Relaxed structures: WMoS3Se

In WMoS3Se, one Se atom in 4 was replaced by N, P or As. All runs used one cell of 24 atoms, in which the atoms and the lattice relaxed.

N substituting for Se in WMoS3Se (P3m1), 1 in 4, relaxed in PBE+D3(BJ) (VASP):
{"group": "P3m1", "cell": {"a": 6.324, "c": 12.239}, "sites": [["Mo", "1b", "1/3", "2/3", 0.748], ["Mo", "3d", 0.3147, 0.1573, 0.7466], ["N", "1a", 0, 0, 0.828], ["S", "1a", 0, 0, 0.6074], ["S", "1b", "1/3", "2/3", 0.1252], ["S", "1b", "1/3", "2/3", 0.3821], ["S", "3d", 0.332, 0.166, 0.1253], ["S", "3d", 0.3344, 0.1672, 0.382], ["S", "3d", 0.5008, 0.0016, 0.6231], ["Se", "3d", 0.501, 0.0019, 0.8878], ["W", "1a", 0, 0, 0.2543], ["W", "3d", 0.5, 0, 0.2534]]}

P substituting for Se in WMoS3Se (P3m1), 1 in 4, relaxed in PBE+D3(BJ) (VASP):
{"group": "P3m1", "cell": {"a": 6.37, "c": 12.071}, "sites": [["Mo", "1b", "1/3", "2/3", 0.7454], ["Mo", "3d", 0.3301, 0.1651, 0.7444], ["P", "1a", 0, 0, 0.8748], ["S", "1a", 0, 0, 0.616], ["S", "1b", "1/3", "2/3", 0.1222], ["S", "1b", "1/3", "2/3", 0.3805], ["S", "3d", 0.0027, 0.5013, 0.6183], ["S", "3d", 0.3312, 0.1656, 0.1218], ["S", "3d", 0.334, 0.167, 0.3809], ["Se", "3d", 0.5004, 0.0009, 0.8866], ["W", "1a", 0, 0, 0.2519], ["W", "3d", 0.5002, 0.0004, 0.251]]}

As substituting for Se in WMoS3Se (P3m1), 1 in 4, spin-polarized, relaxed in PBE+D3(BJ) (VASP):
{"group": "P3m1", "cell": {"a": 6.376, "c": 12.134}, "sites": [["As", "1a", 0, 0, 0.887], ["Mo", "1b", "1/3", "2/3", 0.7422], ["Mo", "3d", 0.3312, 0.1656, 0.7412], ["S", "1a", 0, 0, 0.6156], ["S", "1b", "1/3", "2/3", 0.1242], ["S", "1b", "1/3", "2/3", 0.3813], ["S", "3d", 0.0019, 0.5009, 0.6163], ["S", "3d", 0.3325, 0.1663, 0.124], ["S", "3d", 0.3336, 0.1668, 0.3815], ["Se", "3d", 0.5002, 0.0005, 0.8832], ["W", "1a", 0, 0, 0.253], ["W", "3d", 0.5001, 0.0002, 0.2527]]}
